Orthorhombic V2SiGe3 from first principles

This crystal was built from WSi2 (I4/mmm) by replacing 75% of the Si by Ge in an ordered pattern, then replacing W by V.

How was it computed?
GPAW relaxed the cell in PBE, with GPAW's PBE PAW data sets, plane waves to 500 eV, Gaussian smearing of 0.1 eV. A copy was also relaxed with the machine-learned potential PET-OMat-S.

Computing times, on virtual CPUs of a shared server
Method | k-points | One run
PBE (GPAW) | 9×9×8 | 2.7 min on 2 CPUs
r2SCAN (VASP) | 9×9×8 | not given
PET-OMat-S | n/a | under 1 s on 1 CPU
One run is the wall time to compute the 6-atom cell from scratch, at fixed geometry with those k-points, plus any analysis of its bands, orbitals and charges, which differs between methods.

The density of states is a broadened average over interpolated bands, and can be 20% or more from the value at the Fermi level itself.

Where are the atoms?
The crystal is orthorhombic, Amm2 (No. 38), with a = 4.598 Å, b = 4.601 Å, c = 8.167 Å. Its sites are Ge 2a (0, 0, 0.661), 2b (1/2, 0, 0.165), 2b (1/2, 0, 0.839); Si 2a (0, 0, 0.340); V 2a (0, 0, 0.999), 2b (1/2, 0, 0.497).

What does the calculation predict?
Property | Method and value
Formation energy (eV/atom) | PBE gives −0.184, PET-OMat-S gives −0.153
Volume per atom (Å³) | PBE gives 14.40, PET-OMat-S gives 14.38
Bulk modulus (GPa) | PET-OMat-S gives 141
Density of states at E_F (states/eV per atom) | PBE gives 0.45

It has no band gap in PBE, and the states at the Fermi level are mainly V d.

What is known of its stability?
At 0 K, PET-OMat-S finds no imaginary vibration in a supercell of 48 atoms.